Crystal record: Fe2Ni3O5 (R-3m)

This crystal was modelled from Co2Ni3O5 (R-3m; itself made from NiO by substitution) by replacing Co by Fe. The last PBE run on this cell left a force of 0.27 eV/Å and a stress of 1.1 GPa, so it isn't at rest in the electronic state that this run found.

Method
Structure relaxed by PBE in the program VASP. Relaxed separately: the machine-learned potential PET-OMat-S.

Computing times, on virtual CPUs of a shared server
Method | k-points | One run
PBE (VASP) | 11×11×11 | 6.4 min on 12 CPUs
PET-OMat-S | n/a | under 1 s on 1 CPU
One run is the wall time to compute the 10-atom cell from scratch, at fixed geometry with those k-points, plus any analysis of its bands, orbitals and charges, which differs between methods.

PBE often misses the gap of magnetic compounds like this one. The spins were started parallel, and another order may lie lower.

Structure
The crystal is trigonal, R-3m (No. 166, hexagonal axes), with a = 3.005 Å, c = 36.611 Å. Its sites are O 6c (0, 0, 0.0988), 6c (0, 0, 0.3011), 3b (0, 0, 1/2); Fe 6c (0, 0, 0.2005); Ni 6c (0, 0, 0.3977), 3a (0, 0, 0).

Stability
At 0 K, PET-OMat-S finds it unstable, with imaginary vibration at the zone centre (down to 85i cm⁻¹).

Properties
Property | Method and value
Volume per atom (Å³) | PET-OMat-S gives 9.88